Monoclinic Pd2AuIn4 from first principles

The starting structure is a calculated one from the Alexandria database (agm002234747).

Method
Structure relaxed by PBEsol in our DFT code. Relaxed separately: the hybrid HSE06 (our DFT code), the machine-learned potential SevenNet-l3i5 and r2SCAN (our DFT code).

Computing times, on virtual CPUs of a shared AMD EPYC server
Method | k-points | One run
PBEsol (our DFT code) | 10×10×4 | 75 s on 1 CPU
r2SCAN (our DFT code) | 10×10×4 | 57 s on 1 CPU
HSE06 (our DFT code) | 8×8×3 | 62 s on 4 CPUs
HSE06 (VASP) | 8×8×4 | not given
SevenNet-l3i5 | n/a | under 1 s on 1 CPU
One run is the wall time to compute the 7-atom cell from scratch, at fixed geometry with those k-points, plus any analysis of its bands, orbitals and charges, which differs between methods. HSE06 (VASP) takes its exact exchange from every second k-point along each axis.

PBEsol: This metal's shear constants change too much with the k-mesh or smearing to give. HSE06 tends to make a metal's bands too wide and its moments too large, so a GGA is often nearer to measurement. The density of states is a broadened average over interpolated bands, and can be 20% or more from the value at the Fermi level itself.

Structure
The crystal is monoclinic (C2/m). Its primitive cell in POSCAR format:
Pd2AuIn4
1.0
3.6356 -2.139 0.0135
3.6356 2.139 0.0135
-2.4671 0 9.5031
Pd In Au
2 4 1
Direct
0.0974 0.0974 0.2903
0.9026 0.9026 0.7097
0.1996 0.1996 0.5915
0.8004 0.8004 0.4085
0.3879 0.3879 0.1531
0.6121 0.6121 0.8469
0 0 0

Properties
Property | PBEsol | HSE06 | SevenNet-l3i5 | r2SCAN
Formation energy (eV/atom) | −0.351 | −0.456 | −0.372 | −0.417
Volume per atom (Å³) | 21.13 | 21.77 | 22.49 | 21.56
Bulk modulus (GPa) | 92 | n/a | 73 | 89
Density of states at E_F (states/eV per atom) | 0.40 | 0.34 | n/a | 0.39
Highest phonon at Γ (cm⁻¹) | 168 | 162 | 154 | 164

It has no band gap in PBEsol. It has none in HSE06 either.

Stability
At 0 K, SevenNet-l3i5 finds no imaginary vibration in a supercell of 28 atoms.